Relaxed structures from a DFT study of B on Mg's site in MgO (Fm-3m); B relaxed off the site

They can include metastable forms, forms that only their symmetry keeps from distorting, and reference structures, such as a clean host or a free molecule. Many lattices were held, and may come from another functional.

A supercell with the defect (1 B, 31 Mg and 32 O atoms, charge +1), relaxed in r2SCAN:
64
Lattice="0 8.3859 0 -8.3859 0 0 0 0 8.3859" pbc="T T T"
Mg -4.148 0.014 0.013
Mg -2.038 2.037 0.008
Mg -0.014 4.148 0.013
Mg -4.169 4.169 0.004
Mg -6.188 6.188 0.015
Mg -2.038 0.009 2.036
Mg -0.009 2.037 2.036
O -6.306 2.08 2.078
Mg -4.199 2.089 2.088
O -2.097 2.097 2.096
Mg -6.297 4.186 2.101
O -4.196 4.196 2.086
Mg -2.089 4.199 2.088
O -8.383 4.25 2.075
O -6.297 6.297 2.073
Mg -4.186 6.297 2.101
O -2.08 6.306 2.079
Mg -8.385 6.356 2.13
Mg -6.358 8.384 2.13
O -4.251 8.383 2.075
O 0 -0.001 2.193
Mg -0.014 0.015 4.147
Mg -4.169 0.006 4.168
O -8.383 2.076 4.249
Mg -6.297 2.102 4.184
O -4.196 2.088 4.194
Mg -2.089 2.089 4.198
O -6.294 4.19 4.188
Mg -4.182 4.182 4.181
O -2.088 4.196 4.194
Mg -0.006 4.169 4.168
O -8.38 6.307 4.208
Mg -6.277 6.277 4.18
O -4.19 6.294 4.188
Mg -2.102 6.297 4.184
O -6.307 8.38 4.208
O -2.076 8.383 4.249
Mg -6.188 0.017 6.187
Mg -0.016 6.188 6.187
O -6.297 2.075 6.295
Mg -4.186 2.102 6.296
O -2.08 2.08 6.305
O -8.38 4.21 6.305
Mg -6.277 4.181 6.275
O -4.19 4.19 6.293
Mg -2.102 4.186 6.296
O -6.294 6.294 6.292
Mg -4.181 6.277 6.275
O -2.074 6.297 6.295
O -4.209 8.38 6.305
Mg -8.384 2.131 6.355
Mg -2.131 8.384 6.355
O -8.307 8.307 6.598
B -7.868 7.868 7.867
O -8.307 6.599 8.305
O -6.599 8.307 8.305
O -2.195 0 8.384
Mg -6.357 2.131 8.383
O -4.251 2.076 8.382
O 0 2.195 8.384
O -6.307 4.209 8.379
O -2.076 4.251 8.382
O -4.209 6.307 8.379
Mg -2.131 6.357 8.383

A supercell with the defect (1 B, 107 Mg and 108 O atoms, charge +1), relaxed in r2SCAN:
216
Lattice="0 12.5789 0 -12.5789 0 0 0 0 12.5789" pbc="T T T"
Mg -8.284 0.003 0.003
O -6.28 -0.001 -0.001
Mg -4.217 0.016 0.016
O -2.22 0.001 0.001
Mg -10.557 2.141 0.001
Mg -6.281 2.109 0.003
O -4.208 2.11 -0.001
Mg -2.052 2.052 0.013
O -0.001 2.22 0
Mg -8.392 4.191 0.003
O -6.302 4.191 -0.001
Mg -4.186 4.186 0.005
O -2.11 4.208 -0.001
Mg -0.016 4.217 0.016
Mg -10.472 6.274 0.001
Mg -6.284 6.284 0.002
O -4.191 6.302 -0.001
Mg -2.109 6.281 0.003
O 0.001 6.28 -0.001
Mg -0.003 8.284 0.003
Mg -8.361 8.36 0.001
Mg -4.191 8.392 0.003
Mg -10.381 10.381 0.019
Mg -6.274 10.472 0.001
Mg -2.14 10.557 0.001
Mg -10.558 0.001 2.14
Mg -6.281 0.004 2.109
O -4.208 -0.001 2.11
Mg -2.052 0.013 2.051
O -10.49 2.074 2.073
Mg -8.404 2.092 2.091
O -6.305 2.091 2.091
Mg -4.186 2.094 2.094
O -2.1 2.1 2.1
Mg -0.013 2.052 2.051
Mg -10.495 4.191 2.098
O -8.395 4.187 2.091
Mg -6.291 4.191 2.098
O -4.197 4.197 2.098
Mg -2.094 4.186 2.093
O 0.001 4.208 2.109
O -10.487 6.298 2.093
Mg -8.386 6.285 2.098
O -6.292 6.292 2.094
Mg -4.191 6.291 2.098
O -2.091 6.305 2.091
Mg -0.003 6.281 2.109
O -12.571 8.432 2.054
Mg -10.486 8.38 2.111
O -8.393 8.393 2.085
Mg -6.285 8.386 2.098
O -4.187 8.395 2.091
Mg -2.092 8.404 2.091
O -10.489 10.489 2.068
Mg -8.38 10.486 2.11
O -6.298 10.486 2.093
Mg -4.191 10.495 2.098
O -2.074 10.49 2.073
Mg -0.002 10.557 2.14
O -8.432 12.571 2.054
O -0.001 0.001 2.22
Mg -8.392 0.003 4.191
O -6.302 -0.001 4.19
Mg -4.186 0.006 4.185
O -2.11 -0.001 4.208
Mg -0.016 0.016 4.217
Mg -10.495 2.098 4.19
O -8.395 2.091 4.187
Mg -6.291 2.099 4.19
O -4.197 2.098 4.196
Mg -2.094 2.094 4.185
O 0.001 2.11 4.208
O -10.482 4.191 4.191
Mg -8.388 4.189 4.189
O -6.293 4.192 4.192
Mg -4.192 4.191 4.191
O -2.098 4.197 4.196
Mg -0.006 4.185 4.185
Mg -10.483 6.286 4.192
O -8.388 6.29 4.189
Mg -6.287 6.287 4.191
O -4.192 6.293 4.192
Mg -2.099 6.291 4.19
O 0.001 6.302 4.19
O -10.484 8.39 4.188
Mg -8.383 8.383 4.191
O -6.29 8.388 4.189
Mg -4.189 8.388 4.189
O -2.091 8.395 4.187
Mg -0.003 8.392 4.191
O -12.575 10.472 4.21
Mg -10.482 10.482 4.202
O -8.39 10.484 4.188
Mg -6.286 10.483 4.192
O -4.191 10.482 4.191
Mg -2.098 10.495 4.191
O -10.472 12.575 4.21
Mg -10.472 0.002 6.274
Mg -6.284 0.002 6.284
O -4.191 -0.001 6.301
Mg -2.109 0.003 6.281
O 0.001 -0.001 6.28
O -10.487 2.093 6.298
Mg -8.386 2.099 6.284
O -6.292 2.094 6.291
Mg -4.191 2.099 6.29
O -2.091 2.091 6.305
Mg -0.003 2.109 6.281
Mg -10.483 4.193 6.285
O -8.388 4.19 6.29
Mg -6.287 4.191 6.287
O -4.192 4.192 6.293
Mg -2.099 4.191 6.29
O 0.001 4.191 6.301
O -10.483 6.289 6.288
Mg -8.383 6.285 6.285
O -6.289 6.289 6.289
Mg -4.192 6.287 6.287
O -2.095 6.292 6.291
Mg -0.002 6.284 6.284
O -12.577 8.387 6.293
Mg -10.479 8.379 6.282
O -8.386 8.386 6.288
Mg -6.285 8.383 6.285
O -4.19 8.388 6.29
Mg -2.099 8.386 6.284
O -10.481 10.481 6.293
Mg -8.38 10.479 6.282
O -6.289 10.482 6.288
Mg -4.193 10.482 6.285
O -2.094 10.486 6.298
Mg -0.002 10.472 6.274
O -8.387 12.577 6.293
Mg -0.003 0.003 8.284
Mg -8.36 0.002 8.36
Mg -4.191 0.003 8.392
O -12.571 2.055 8.432
Mg -10.486 2.111 8.38
O -8.393 2.086 8.393
Mg -6.285 2.099 8.385
O -4.187 2.091 8.394
Mg -2.092 2.092 8.404
O -10.484 4.188 8.39
Mg -8.383 4.191 8.382
O -6.29 4.19 8.387
Mg -4.189 4.19 8.387
O -2.091 4.187 8.394
Mg -0.003 4.191 8.392
O -12.577 6.293 8.386
Mg -10.479 6.282 8.379
O -8.386 6.288 8.386
Mg -6.285 6.285 8.382
O -4.19 6.29 8.387
Mg -2.099 6.285 8.385
O -10.486 8.388 8.387
Mg -8.378 8.378 8.377
O -6.288 8.386 8.386
Mg -4.191 8.383 8.382
O -2.086 8.393 8.392
Mg -0.002 8.361 8.36
O -12.571 10.503 8.387
Mg -10.467 10.467 8.364
O -8.388 10.486 8.387
Mg -6.282 10.479 8.379
O -4.188 10.484 8.39
Mg -2.111 10.486 8.38
O -10.503 12.571 8.387
O -6.293 12.577 8.386
O -2.055 12.571 8.432
Mg -10.381 0.019 10.381
Mg -0.019 10.381 10.381
Mg -6.274 0.002 10.472
O -10.489 2.068 10.488
Mg -8.38 2.111 10.485
O -6.298 2.094 10.486
Mg -4.191 2.099 10.494
O -2.074 2.074 10.489
O -12.575 4.21 10.472
Mg -10.482 4.202 10.482
O -8.39 4.188 10.483
Mg -6.286 4.193 10.482
O -4.191 4.191 10.482
Mg -2.098 4.191 10.495
O -10.481 6.294 10.481
Mg -8.379 6.282 10.479
O -6.289 6.289 10.482
Mg -4.193 6.286 10.482
O -2.094 6.298 10.486
Mg -0.002 6.274 10.472
O -12.571 8.388 10.503
Mg -10.467 8.364 10.467
O -8.388 8.388 10.486
Mg -6.282 8.38 10.479
O -4.188 8.39 10.483
Mg -2.111 8.38 10.485
O -10.489 10.489 10.488
Mg -8.364 10.467 10.467
O -6.294 10.481 10.481
Mg -4.202 10.482 10.482
O -2.068 10.489 10.488
O -8.388 12.571 10.503
O -4.21 12.575 10.472
Mg -2.14 0.002 10.557
Mg -0.002 2.141 10.557
O -12.5 12.499 10.795
B -12.061 12.061 12.061
O -12.499 10.795 12.499
O -10.795 12.499 12.499
O -8.432 2.055 12.571
O -10.472 4.21 12.574
O -8.387 6.293 12.577
O -10.503 8.388 12.571
O -6.293 8.387 12.577
O -2.055 8.432 12.571
O -8.388 10.503 12.571
O -4.21 10.472 12.574

A supercell with the defect (1 B, 31 Mg and 32 O atoms, charge +1), relaxed in HSE06 with r2SCAN's correction to the forces for the k-mesh:
64
Lattice="0 8.3936 0 -8.3936 0 0 0 0 8.3936" pbc="T T T"
Mg -4.15 0.015 0.014
Mg -2.037 2.036 0.007
Mg -0.015 4.15 0.014
Mg -4.172 4.172 0.005
Mg -6.193 6.193 0.015
Mg -2.037 0.008 2.035
Mg -0.008 2.036 2.035
O -6.313 2.082 2.08
Mg -4.203 2.091 2.09
O -2.098 2.098 2.097
Mg -6.303 4.19 2.103
O -4.2 4.2 2.088
Mg -2.091 4.203 2.09
O -8.391 4.256 2.076
O -6.302 6.302 2.076
Mg -4.19 6.303 2.103
O -2.082 6.312 2.08
Mg -8.391 6.363 2.134
Mg -6.363 8.391 2.134
O -4.256 8.391 2.076
O 0 -0.001 2.197
Mg -0.015 0.015 4.148
Mg -4.172 0.006 4.17
Mg -6.303 2.104 4.189
O -4.2 2.09 4.198
Mg -2.091 2.091 4.202
O -6.3 4.194 4.192
Mg -4.186 4.186 4.185
O -2.09 4.2 4.198
Mg -0.006 4.172 4.17
O -8.388 6.313 4.213
Mg -6.283 6.283 4.185
O -4.194 6.3 4.192
Mg -2.104 6.303 4.189
O -6.313 8.388 4.213
O -8.391 2.078 4.255
O -2.078 8.391 4.255
Mg -6.193 0.017 6.192
Mg -0.017 6.193 6.192
O -6.302 2.077 6.301
Mg -4.19 2.104 6.302
O -2.082 2.082 6.311
O -8.388 4.215 6.311
Mg -6.283 4.186 6.281
O -4.194 4.194 6.298
Mg -2.104 4.19 6.302
O -6.299 6.3 6.298
Mg -4.186 6.283 6.281
O -2.077 6.302 6.301
O -4.214 8.388 6.311
Mg -8.391 2.135 6.362
Mg -2.135 8.391 6.362
O -8.312 8.312 6.61
B -7.87 7.87 7.868
O -8.312 6.611 8.311
O -6.611 8.312 8.311
O -2.199 -0.001 8.392
Mg -6.363 2.135 8.39
O -4.256 2.078 8.389
O 0 2.199 8.392
O -6.313 4.215 8.386
O -2.078 4.256 8.389
O -4.214 6.313 8.386
Mg -2.135 6.363 8.39

A supercell with the defect (1 B, 31 Mg and 32 O atoms, charge +1), relaxed in PBEsol with r2SCAN's correction to the forces for the k-mesh:
64
Lattice="0 8.4158 0 -8.4158 0 0 0 0 8.4158" pbc="T T T"
Mg -4.162 0.014 0.013
Mg -2.042 2.042 0.006
Mg -4.184 4.184 0.004
Mg -0.014 4.162 0.013
Mg -6.213 6.213 0.014
Mg -2.042 0.007 2.041
Mg -0.007 2.042 2.041
O -6.327 2.087 2.086
Mg -4.213 2.097 2.095
O -2.104 2.104 2.103
Mg -6.319 4.2 2.108
O -4.21 4.21 2.094
Mg -2.097 4.213 2.095
O -8.413 4.266 2.082
O -6.319 6.318 2.081
Mg -4.201 6.319 2.108
O -2.087 6.327 2.086
Mg -8.413 6.378 2.137
Mg -6.378 8.413 2.137
O -4.266 8.412 2.082
O -8.415 8.414 2.197
Mg -4.184 0.005 4.182
Mg -0.014 0.014 4.16
Mg -6.319 2.109 4.199
O -4.21 2.095 4.209
Mg -2.097 2.097 4.212
O -6.316 4.205 4.203
Mg -4.197 4.197 4.196
O -2.095 4.21 4.209
Mg -0.005 4.184 4.182
O -8.41 6.33 4.223
Mg -6.3 6.3 4.195
O -4.205 6.316 4.204
Mg -2.109 6.319 4.199
O -6.33 8.41 4.223
O -8.412 2.083 4.264
O -2.083 8.412 4.264
Mg -6.213 0.016 6.211
Mg -0.015 6.213 6.212
O -6.318 2.082 6.317
Mg -4.201 2.109 6.317
O -2.087 2.087 6.326
O -8.41 4.225 6.328
Mg -6.3 4.197 6.298
O -4.205 4.205 6.315
Mg -2.109 4.201 6.317
O -6.318 6.319 6.317
Mg -4.197 6.3 6.298
O -2.082 6.318 6.317
O -4.225 8.41 6.328
Mg -8.413 2.138 6.377
Mg -2.138 8.413 6.377
O -8.341 8.34 6.627
B -7.904 7.904 7.902
O -8.34 6.628 8.339
O -6.628 8.34 8.339
Mg -6.378 2.138 8.412
O -4.266 2.083 8.411
O -8.414 2.199 8.413
O -6.33 4.225 8.408
O -2.083 4.266 8.411
O -4.225 6.33 8.408
Mg -2.138 6.378 8.412
O -2.199 8.414 8.413
